Relaxed structures: Ta2Cu3

In Ta2Cu3, every Cu atom was replaced by Al or Ag. Each began in the structure of Ta2Cu3, and the atoms and the lattice relaxed within its symmetry.

Ta2Cu3 (I4/mmm), relaxed in OFR2 (VASP):
{"group": "I4/mmm", "cell": {"a": 2.754, "c": 18.422}, "sites": [["Cu", "2a", 0, 0, 0], ["Cu", "4e", 0, 0, 0.2081], ["Ta", "4e", 0, 0, 0.3961]]}

Ta2Al3 (I4/mmm), unstable to distortion according to a learned potential, relaxed in r2SCAN (VASP):
{"group": "I4/mmm", "cell": {"a": 2.822, "c": 20.685}, "sites": [["Al", "2a", 0, 0, 0], ["Al", "4e", 0, 0, 0.1999], ["Ta", "4e", 0, 0, 0.3986]]}

Ta2Al3 (I4/mmm), unstable to distortion according to a learned potential, relaxed in PBEsol (VASP):
{"group": "I4/mmm", "cell": {"a": 2.8, "c": 20.885}, "sites": [["Al", "2a", 0, 0, 0], ["Al", "4e", 0, 0, 0.199], ["Ta", "4e", 0, 0, 0.3992]]}

Ta2Al3 (I4/mmm), unstable to distortion according to a learned potential, relaxed in OFR2 (VASP):
{"group": "I4/mmm", "cell": {"a": 2.802, "c": 20.777}, "sites": [["Al", "2a", 0, 0, 0], ["Al", "4e", 0, 0, 0.1996], ["Ta", "4e", 0, 0, 0.399]]}

Ta2Ag3 (I4/mmm), relaxed in PBEsol (VASP):
{"group": "I4/mmm", "cell": {"a": 2.822, "c": 21.109}, "sites": [["Ag", "2a", 0, 0, 0], ["Ag", "4e", 0, 0, 0.2005], ["Ta", "4e", 0, 0, 0.3996]]}

Ta2Ag3 (I4/mmm), relaxed in OFR2 (VASP):
{"group": "I4/mmm", "cell": {"a": 2.824, "c": 21.217}, "sites": [["Ag", "2a", 0, 0, 0], ["Ag", "4e", 0, 0, 0.2005], ["Ta", "4e", 0, 0, 0.3997]]}

Ta2Ag3 (I4/mmm), held on the lattice of Ta2Cu3, relaxed in r2SCAN (VASP):
{"group": "I4/mmm", "cell": {"a": 2.768, "c": 18.495}, "sites": [["Ag", "2a", 0, 0, 0], ["Ag", "4e", 0, 0, 0.2027], ["Ta", "4e", 0, 0, 0.3984]]}

Ta2Ag3 (I4/mmm), held on the lattice of Ta2Cu3, relaxed in PBEsol (VASP):
{"group": "I4/mmm", "cell": {"a": 2.749, "c": 18.432}, "sites": [["Ag", "2a", 0, 0, 0], ["Ag", "4e", 0, 0, 0.2025], ["Ta", "4e", 0, 0, 0.3983]]}

Ta2Ag3 (I4/mmm), held on the lattice of Ta2Cu3, relaxed in OFR2 (VASP):
{"group": "I4/mmm", "cell": {"a": 2.754, "c": 18.423}, "sites": [["Ag", "2a", 0, 0, 0], ["Ag", "4e", 0, 0, 0.2026], ["Ta", "4e", 0, 0, 0.3983]]}
